Relaxed structures: Mo

Hydrostatic pressure was applied to Mo. The atoms and the lattice relaxed at each pressure.

Mo (Im-3m), at 5 GPa, relaxed in AM05 (VASP):
{"group": "Im-3m", "cell": {"a": 3.105}, "sites": [["Mo", "2a", 0, 0, 0]]}

Mo (Im-3m), at 10 GPa, relaxed in AM05 (VASP):
{"group": "Im-3m", "cell": {"a": 3.089}, "sites": [["Mo", "2a", 0, 0, 0]]}

Mo (Im-3m), at 15 GPa, relaxed in PBEsol (our DFT code):
{"group": "Im-3m", "cell": {"a": 3.08}, "sites": [["Mo", "2a", 0, 0, 0]]}

Mo (Im-3m), at 15 GPa, relaxed in AM05 (VASP):
{"group": "Im-3m", "cell": {"a": 3.074}, "sites": [["Mo", "2a", 0, 0, 0]]}

Mo (Im-3m), at 15 GPa, relaxed in r2SCAN (our DFT code):
{"group": "Im-3m", "cell": {"a": 3.099}, "sites": [["Mo", "2a", 0, 0, 0]]}

Mo (Im-3m), at 15 GPa, relaxed in PBE (CP2K):
{"group": "Im-3m", "cell": {"a": 3.106}, "sites": [["Mo", "2a", 0, 0, 0]]}
